Relaxed structures: NbCo2Al

One point defect at a time was put into NbCo2Al: Al-on-Co antisite; Al-on-Nb antisite. The perfect cell has 32 atoms. Its lattice was held, and the atoms relaxed.

A neutral Al-on-Co antisite in NbCo2Al (P4/mmm), 32-atom cell, relaxed in PBE (VASP):
{"group": "I4mm", "cell": {"a": 7.912, "c": 13.138}, "sites": [["Al", "2a", 0, 0, 0.1187], ["Al", "8d", 0, 0.2486, 0.5003], ["Al", "8d", 0, 0.2583, 0.995], ["Co", "2a", 0, 0, 0.3829], ["Co", "2a", 0, 0, 0.6093], ["Co", "2a", 0, 0, 0.8935], ["Co", "4b", 0, 0.5, 0.1118], ["Co", "4b", 0, 0.5, 0.3875], ["Co", "8c", 0.2456, 0.2456, 0.1122], ["Co", "8c", 0.25, 0.25, 0.3878], ["Nb", "8d", 0, 0.243, 0.748], ["Nb", "8d", 0, 0.2625, 0.2559]]}

A neutral Al-on-Nb antisite in NbCo2Al (P4/mmm), 32-atom cell, relaxed in PBE (VASP):
{"group": "I4/mmm", "cell": {"a": 7.912, "c": 13.138}, "sites": [["Al", "2a", 0, 0, 0], ["Al", "4d", 0, 0.5, 0.25], ["Al", "4e", 0, 0, 0.2517], ["Al", "8f", 0.25, 0.25, 0.25], ["Co", "16n", 0, 0.2467, 0.1348], ["Co", "16n", 0, 0.2498, 0.3635], ["Nb", "2b", 0, 0, 0.5], ["Nb", "4c", 0, 0.5, 0], ["Nb", "8h", 0.2492, 0.2492, 0]]}
